Relaxed structures: LaAgPb5

Biaxial strain was applied to LaAgPb5 in the (001) plane. Positive strain is tensile. Indices refer to the conventional cell of the ordered crystal (P4/mmm). The atoms and the rest of the lattice relaxed, so that the only stress is the imposed one.

LaAgPb5 (P4/mmm), -0.75% biaxial strain in the (001) plane, relaxed in PBEsol (VASP):
{"group": "P4/mmm", "cell": {"a": 4.96, "c": 8.12}, "sites": [["Ag", "1b", 0, 0, 0.5], ["La", "1a", 0, 0, 0], ["Pb", "1c", 0.5, 0.5, 0], ["Pb", "4i", 0, 0.5, 0.2952]]}

LaAgPb5 (P4/mmm), +0.75% biaxial strain in the (001) plane, relaxed in PBEsol (VASP):
{"group": "P4/mmm", "cell": {"a": 5.035, "c": 7.948}, "sites": [["Ag", "1b", 0, 0, 0.5], ["La", "1a", 0, 0, 0], ["Pb", "1c", 0.5, 0.5, 0], ["Pb", "4i", 0, 0.5, 0.2945]]}

LaAgPb5 (P4/mmm), +1.5% biaxial strain in the (001) plane, relaxed in PBEsol (VASP):
{"group": "P4/mmm", "cell": {"a": 5.073, "c": 7.874}, "sites": [["Ag", "1b", 0, 0, 0.5], ["La", "1a", 0, 0, 0], ["Pb", "1c", 0.5, 0.5, 0], ["Pb", "4i", 0, 0.5, 0.2941]]}

LaAgPb5 (P4/mmm), +1.5% biaxial strain in the (001) plane, other dimensions held, relaxed in PBEsol (VASP):
{"group": "P4/mmm", "cell": {"a": 5.073, "c": 8.033}, "sites": [["Ag", "1b", 0, 0, 0.5], ["La", "1a", 0, 0, 0], ["Pb", "1c", 0.5, 0.5, 0], ["Pb", "4i", 0, 0.5, 0.2947]]}
